Relaxed structures: Ta3TiC4

In Ta3TiC4, every Ti atom was replaced by Nb or Hf. Each began in the structure of Ta3TiC4, and the atoms and the lattice relaxed within its symmetry.

Ta3TiC4 (P4/mmm), relaxed in PBEsol (VASP):
{"group": "P4/mmm", "cell": {"a": 3.121, "c": 8.822}, "sites": [["C", "1c", 0.5, 0.5, 0], ["C", "1d", 0.5, 0.5, 0.5], ["C", "2g", 0, 0, 0.2468], ["Ta", "1b", 0, 0, 0.5], ["Ta", "2h", 0.5, 0.5, 0.2433], ["Ti", "1a", 0, 0, 0]]}

Ta3TiC4 (P4/mmm), relaxed in PBE (ABINIT):
{"group": "P4/mmm", "cell": {"a": 3.145, "c": 8.89}, "sites": [["C", "1c", 0.5, 0.5, 0], ["C", "1d", 0.5, 0.5, 0.5], ["C", "2g", 0, 0, 0.2474], ["Ta", "1b", 0, 0, 0.5], ["Ta", "2h", 0.5, 0.5, 0.243], ["Ti", "1a", 0, 0, 0]]}

Ta3NbC4 (P4/mmm), relaxed in PBEsol (VASP):
{"group": "P4/mmm", "cell": {"a": 3.144, "c": 8.879}, "sites": [["C", "1c", 0.5, 0.5, 0], ["C", "1d", 0.5, 0.5, 0.5], ["C", "2g", 0, 0, 0.2509], ["Nb", "1a", 0, 0, 0], ["Ta", "1b", 0, 0, 0.5], ["Ta", "2h", 0.5, 0.5, 0.2485]]}

Ta3HfC4 (P4/mmm), relaxed in PBE (ABINIT):
{"group": "P4/mmm", "cell": {"a": 3.192, "c": 9.03}, "sites": [["C", "1c", 0.5, 0.5, 0], ["C", "1d", 0.5, 0.5, 0.5], ["C", "2g", 0, 0, 0.2533], ["Hf", "1a", 0, 0, 0], ["Ta", "1b", 0, 0, 0.5], ["Ta", "2h", 0.5, 0.5, 0.2508]]}

Ta3HfC4 (P4/mmm), held on the lattice of Ta3TiC4, relaxed in PBEsol (VASP):
{"group": "P4/mmm", "cell": {"a": 3.121, "c": 8.822}, "sites": [["C", "1c", 0.5, 0.5, 0], ["C", "1d", 0.5, 0.5, 0.5], ["C", "2g", 0, 0, 0.2529], ["Hf", "1a", 0, 0, 0], ["Ta", "1b", 0, 0, 0.5], ["Ta", "2h", 0.5, 0.5, 0.2501]]}

Ta3HfC4 (P4/mmm), held on the lattice of Ta3TiC4, relaxed in PBE (ABINIT):
{"group": "P4/mmm", "cell": {"a": 3.145, "c": 8.89}, "sites": [["C", "1c", 0.5, 0.5, 0], ["C", "1d", 0.5, 0.5, 0.5], ["C", "2g", 0, 0, 0.253], ["Hf", "1a", 0, 0, 0], ["Ta", "1b", 0, 0, 0.5], ["Ta", "2h", 0.5, 0.5, 0.2504]]}
